Relaxed structures: BaS2

Films of BaS2 with (010) faces were cut to different thicknesses. Each has the bulk's composition, and bare surfaces. The in-plane lattice was held at the bulk's, and all atoms relaxed.

BaS2 (C2/c), relaxed in PBEsol (GPAW):
{"group": "C2/c", "cell": {"a": 9.106, "b": 4.72, "c": 8.98, "beta": 117.64}, "sites": [["Ba", "4e", 0, 0.1394, 0.75], ["S", "8f", 0.159, 0.3577, 0.5212]]}

The (010) surface of BaS2 (C2/c), 4.7 Å film, relaxed in PBEsol (GPAW):
12
Lattice="8.9821 0.0181 0 -4.2462 8.0564 0 0 0 16.3839" pbc="T T F"
S 4.335 1.496 6.737
S 2.524 2.55 6.736
S -2.279 5.515 6.736
S 4.892 6.587 6.737
Ba 6.737 0.014 8.011
Ba 0.122 4.033 8.011
Ba 2.246 0.005 8.373
Ba 4.613 4.042 8.373
S -0.156 1.487 9.647
S 7.015 2.559 9.647
S 2.212 5.524 9.647
S 0.401 6.578 9.647

The (010) surface of BaS2 (C2/c), 7.0 Å film, relaxed in PBEsol (GPAW):
18
Lattice="8.9821 0.0181 0 -4.2462 8.0564 0 0 0 18.7327" pbc="T T F"
Ba 6.737 0.014 6.609
S 2.732 2.736 6.969
S -2.487 5.33 6.969
S 4.303 1.473 7.502
S 4.924 6.61 7.502
Ba 0.122 4.033 7.716
S -0.601 1.244 8.767
S 0.846 6.822 8.767
Ba 4.613 4.042 9.288
Ba 2.246 0.005 9.445
S 7.46 2.802 9.966
S 1.767 5.281 9.966
Ba 6.737 0.014 11.017
S 2.556 2.573 11.231
S -2.312 5.492 11.231
S 4.127 1.311 11.763
S 5.1 6.773 11.763
Ba 0.122 4.033 12.124

The (010) surface of BaS2 (C2/c), 9.4 Å film, relaxed in PBEsol (GPAW):
24
Lattice="8.9821 0.0181 0 -4.2462 8.0564 0 0 0 21.0815" pbc="T T F"
Ba 6.737 0.014 6.871
S 2.445 2.525 6.932
S -2.2 5.54 6.932
S 4.182 1.407 7.109
S 5.045 6.676 7.109
Ba 0.122 4.033 8.188
Ba 4.613 4.042 8.652
S 8.241 1.223 9.104
S 0.986 6.861 9.104
Ba 2.246 0.005 9.194
S 7.178 2.726 10.177
S 2.049 5.358 10.177
S 2.687 2.717 10.904
S -2.442 5.349 10.904
Ba 6.737 0.014 11.887
S 3.75 1.214 11.978
S -3.505 6.852 11.978
Ba 0.122 4.033 12.429
Ba 4.613 4.042 12.893
S -0.309 1.398 13.973
S 0.554 6.667 13.973
S 6.936 2.534 14.15
S 2.291 5.549 14.15
Ba 2.246 0.005 14.211
